Relaxed structures: Cs2AgSbCl6

In Cs2AgSbCl6, a fraction x of the Cs atoms was replaced by Rb. Every composition used one cell of 10 atoms with 2 of these sites, and the atoms and the lattice relaxed.

CsRbAgSbCl6 (F-43m), relaxed in LDA (ABINIT):
{"group": "F-43m", "cell": {"a": 10.359}, "sites": [["Ag", "4b", 0, 0, 0.5], ["Cl", "24f", 0, 0, 0.2519], ["Cs", "4d", 0.25, 0.25, 0.75], ["Rb", "4c", 0.25, 0.25, 0.25], ["Sb", "4a", 0, 0, 0]]}

Rb2AgSbCl6 (Fm-3m), unstable to distortion according to a learned potential, relaxed in PBEsol (VASP):
{"group": "Fm-3m", "cell": {"a": 10.505}, "sites": [["Ag", "4b", 0, 0, 0.5], ["Cl", "24e", 0, 0, 0.2503], ["Rb", "8c", 0.25, 0.25, 0.25], ["Sb", "4a", 0, 0, 0]]}
